Monoclinic Pd2HgAg from first principles

This crystal was built from Pd2AuAg (C2/m; itself made from PdAu by substitution) by replacing Au by Hg.

How was it computed?
The geometry is from PBE (our DFT code, 420 eV cutoff) under symmetry constraints. Values from the machine-learned potential PET-OMat-S follow a separate relaxation.

Computing times, on virtual CPUs of a shared Intel Xeon (Granite Rapids) server
Method | k-points | One run
PBE (our DFT code) | 14×14×8 | 3.3 min on 1 CPU
LAK (VASP) | 14×14×8 | not given
PET-OMat-S | n/a | under 1 s on 1 CPU
One run is the wall time to compute the 4-atom cell from scratch, at fixed geometry with those k-points, plus any analysis of its bands, orbitals and charges, which differs between methods.

The density of states is a broadened average over interpolated bands, and can be 20% or more from the value at the Fermi level itself. The Fermi velocity is from interpolated bands, which at times puts it 10 to 20% too low.

Where are the atoms?
The crystal is monoclinic (C2/m). Its primitive cell in fractional coordinates:
a, b, c = 4.907, 4.907, 5.042 Å; α, β, γ = 100.55°, 100.55°, 35.42°
Pd 0.2507 0.2507 0.748
Pd 0.7493 0.7493 0.252
Ag 0.5 0.5 0.5
Hg 0 0 0

What is known of its stability?
At 0 K, PBE finds no imaginary vibration at the zone centre.

What does the calculation predict?
Property | PBE | PET-OMat-S
Formation energy (eV/atom) | −0.077 | −0.079
Volume per atom (Å³) | 17.26 | 17.31
Bulk modulus (GPa) | 118 | 116
Density of states at E_F (states/eV per atom) | 0.50 | n/a
Shear modulus (GPa) | 32 | 34
Debye temperature from elasticity (K) | 208 | 212
Highest phonon at Γ (cm⁻¹) | 182 | 183
Mean Fermi velocity (10⁵ m/s) | 5.8 | n/a

It has no band gap in PBE, and the states at the Fermi level are mainly Pd d.